Magnetic moments of Be7Dy3Mn2 (R-3m)

The starting structure is that of Ca3Cu2Al7 (R-3m), with Ca replaced by Dy, Cu replaced by Mn, and Al replaced by Be.

Method
VASP relaxed the atoms and the lattice in PBE, with PBE PAW potentials (Be, Mn_pv, Dy_3), a 520 eV cutoff, Gaussian smearing of 0.1 eV and 6×6×6 k-points along the computed cell's own vectors. The spins are collinear and spin–orbit coupling is left out, so no moment has an orbital part. An atom's moment is the part within a sphere round it, so the atoms' moments needn't add up to the cell's. In a test, such moments on V to Ni lay typically 0.2 to 0.4 μB from measured ordered moments. In a test, a search of spin orders like the one below ended with antiparallel spins for three in four known antiferromagnets, and with parallel ones for seven in eight ferromagnets.

Computing times, on virtual CPUs of a shared server
Method | k-points | Work | Runs | Total CPU time
PBE (VASP) | 6×6×6 | 1 cell of 12 atoms, relaxed | 7 | 3 h
A total includes any relaxation, mostly from another method's geometry, and further runs for band edges, spin states, other properties or references, whose cells and meshes can differ.

The 4f electrons of Dy are frozen in the core, as in Dy³⁺, so no computed moment includes theirs. By Hund's rules the free ion has 10 μB, from spin and orbit together, and a crystal's field can lower that. The PBE formation energy is against the pure elements, each relaxed by the same method, and has no fitted corrections. In a test on known compounds, such values lay typically 0.05 eV per atom from measured enthalpies, and over 0.18 in one case of ten.

Structure
The crystal is trigonal (R-3m). Its 12-atom cell in POSCAR format:
Be7Dy3Mn2
1.0
-5.128 0 0
2.564 -4.4409 0
2.564 1.4803 7.3801
Be Mn Dy
7 2 3
Direct
0 0.5 0.5
0.6843 0.554 0.2383
0.6843 0.1303 0.2383
0.108 0.554 0.2383
0.892 0.446 0.7617
0.3157 0.446 0.7617
0.3157 0.8697 0.7617
0.6476 0.3238 0.9714
0.3524 0.6762 0.0286
0 0 0
0.2999 0.1499 0.4498
0.7001 0.8501 0.5502

Spin moments in μB, without the 4f electrons of Dy, in the same order of atoms:
PBE: 0.00 −0.06 −0.06 −0.06 −0.06 −0.06 −0.06 2.32 2.32 −0.02 −0.08 −0.08

Results
Property | Method and value
Net spin moment of the 12-atom cell, without the 4f electrons of Dy | PBE gives 4.02 μB
Formation energy | PBE gives 0.038 eV/atom
Volume | PBE gives 14.01 Å³ per atom

In PBE the state given has parallel spins, and no gap or one of under 0.1 eV. Its spins started with sizes of 4 μB on Mn. The crystal was first relaxed from a start with parallel spins, and two other patterns of signs were then tried at that geometry. The first state is the one given. The nearest other had antiparallel spins that cancel, and lay 14 meV per atom of Mn above it. An order that wasn't tried may lie lower. The relaxation kept the symmetry of the atoms and their starting spins. Any distortions of under 0.02 Å were then averaged out.

As the formation energy is positive, the crystal is unstable against its elements in this method.